Relaxed structures: Rb4PCl

Hydrostatic pressure was applied to Rb4PCl. The atoms and the lattice relaxed at each pressure.

Rb4PCl (P-6m2), at 0.5 GPa, relaxed in PBEsol (VASP):
{"group": "P-6m2", "cell": {"a": 5.64, "c": 7.32}, "sites": [["Cl", "1e", "2/3", "1/3", 0], ["P", "1b", 0, 0, 0.5], ["Rb", "1a", 0, 0, 0], ["Rb", "1f", "2/3", "1/3", 0.5], ["Rb", "2h", "1/3", "2/3", 0.2674]]}

Rb4PCl (P-6m2), at 1 GPa, relaxed in PBEsol (VASP):
{"group": "P-6m2", "cell": {"a": 5.6, "c": 7.194}, "sites": [["Cl", "1e", "2/3", "1/3", 0], ["P", "1b", 0, 0, 0.5], ["Rb", "1a", 0, 0, 0], ["Rb", "1f", "2/3", "1/3", 0.5], ["Rb", "2h", "1/3", "2/3", 0.2652]]}

Rb4PCl (P-6m2), at 2 GPa, relaxed in PBEsol (VASP):
{"group": "P-6m2", "cell": {"a": 5.528, "c": 7.012}, "sites": [["Cl", "1e", "2/3", "1/3", 0], ["P", "1b", 0, 0, 0.5], ["Rb", "1a", 0, 0, 0], ["Rb", "1f", "2/3", "1/3", 0.5], ["Rb", "2h", "1/3", "2/3", 0.262]]}
